Relaxed structures: Nb2MoSi6

Films of Nb2MoSi6 with (001) faces were cut to different thicknesses. Each has the bulk's composition, and bare surfaces. Indices refer to the conventional cell of the ordered crystal (C222). On the hexagonal axes of the simpler crystal in which Nb and Mo aren't told apart, (001) is of the type {0001}. The in-plane lattice was held at the bulk's, and all atoms relaxed.

The (001) surface of Nb2MoSi6 (C222), 6.5 Å film, relaxed in r2SCAN (VASP):
9
Lattice="4.7533 0.0036 0 -2.3421 4.0928 0 0 0 17.3653" pbc="T T F"
Si 3.55 0.737 6.493
Nb 1.206 2.048 6.544
Si -1.139 3.359 6.493
Si 1.141 0.653 8.683
Mo -1.171 2.046 8.683
Si 1.27 3.443 8.683
Nb 2.377 0.002 10.821
Si -0.023 1.409 10.872
Si 2.434 2.687 10.872

The (001) surface of Nb2MoSi6 (C222), 6.5 Å film, relaxed in PBEsol (GPAW):
9
Lattice="4.733 0.0001 0 -2.3351 4.0805 0 0 0 17.3653" pbc="T T F"
Si 3.537 0.72 6.493
Nb 1.199 2.04 6.546
Si -1.139 3.36 6.493
Si 1.144 0.655 8.683
Mo -1.168 2.04 8.683
Si 1.254 3.426 8.683
Nb 2.366 0 10.819
Si -0.015 1.396 10.873
Si 2.413 2.685 10.873

The (001) surface of Nb2MoSi6 (C222), 13.1 Å film, relaxed in r2SCAN (VASP):
18
Lattice="4.7533 0.0036 0 -2.3421 4.0928 0 0 0 23.8939" pbc="T T F"
Si 3.561 0.744 6.504
Nb 1.206 2.048 6.525
Si -1.149 3.352 6.504
Si 1.138 0.661 8.647
Si 1.273 3.435 8.647
Mo -1.171 2.046 8.735
Si 0.007 1.294 10.844
Si 2.404 2.803 10.844
Nb 2.377 0.002 10.86
Si 3.634 0.653 13.05
Nb 1.206 2.048 13.034
Si -1.223 3.444 13.05
Si 1.147 0.647 15.246
Mo -1.171 2.046 15.159
Si 1.264 3.45 15.246
Nb 2.377 0.002 17.369
Si -0.034 1.403 17.39
Si 2.445 2.693 17.39

The (001) surface of Nb2MoSi6 (C222), 13.1 Å film, relaxed in PBEsol (GPAW):
18
Lattice="4.733 0.0001 0 -2.3351 4.0805 0 0 0 23.8939" pbc="T T F"
Si 3.545 0.729 6.503
Nb 1.199 2.04 6.528
Si -1.147 3.352 6.503
Si 1.141 0.663 8.65
Mo -1.168 2.04 8.733
Si 1.257 3.418 8.65
Si 0.008 1.3 10.845
Si 2.39 2.781 10.845
Nb 2.366 0 10.859
Si 3.608 0.652 13.049
Nb 1.199 2.04 13.035
Si -1.21 3.429 13.049
Si 1.149 0.648 15.243
Mo -1.168 2.04 15.161
Si 1.249 3.433 15.243
Nb 2.366 0 17.366
Si -0.026 1.393 17.391
Si 2.424 2.688 17.391

The (001) surface of Nb2MoSi6 (C222), 19.6 Å film, relaxed in r2SCAN (VASP):
27
Lattice="4.7533 0.0036 0 -2.3421 4.0928 0 0 0 30.4225" pbc="T T F"
Si 3.561 0.742 6.494
Nb 1.206 2.048 6.518
Si -1.15 3.354 6.494
Si 1.138 0.66 8.638
Si 1.273 3.436 8.638
Mo -1.171 2.046 8.731
Si 0.011 1.289 10.831
Si 2.4 2.807 10.831
Nb 2.377 0.002 10.854
Si 3.634 0.674 13.041
Nb 1.206 2.048 13.021
Si -1.223 3.423 13.041
Si 1.148 0.657 15.211
Mo -1.171 2.046 15.211
Si 1.263 3.439 15.211
Nb 2.377 0.002 17.402
Si -0.011 1.304 17.382
Si 2.422 2.792 17.382
Si 3.636 0.647 19.591
Nb 1.206 2.048 19.569
Si -1.225 3.449 19.591
Mo -1.171 2.046 21.691
Si 1.146 0.647 21.785
Si 1.265 3.45 21.785
Nb 2.377 0.002 23.904
Si -0.033 1.402 23.928
Si 2.444 2.694 23.928

The (001) surface of Nb2MoSi6 (C222), 19.6 Å film, relaxed in PBEsol (GPAW):
27
Lattice="4.733 0.0001 0 -2.3351 4.0805 0 0 0 30.4225" pbc="T T F"
Si 3.545 0.726 6.502
Nb 1.199 2.04 6.53
Si -1.147 3.354 6.502
Si 1.14 0.661 8.649
Si 1.258 3.419 8.649
Mo -1.168 2.04 8.734
Si 0.011 1.297 10.838
Si 2.387 2.784 10.838
Nb 2.366 0 10.858
Si 3.609 0.67 13.044
Nb 1.199 2.04 13.025
Si -1.211 3.411 13.044
Si 1.15 0.658 15.211
Mo -1.168 2.04 15.211
Si 1.247 3.422 15.211
Nb 2.366 0 17.397
Si -0.008 1.309 17.379
Si 2.406 2.772 17.379
Si 3.609 0.647 19.585
Nb 1.199 2.04 19.565
Si -1.211 3.433 19.585
Mo -1.168 2.04 21.689
Si 1.148 0.648 21.773
Si 1.25 3.432 21.773
Nb 2.366 0 23.893
Si -0.024 1.392 23.92
Si 2.422 2.689 23.92
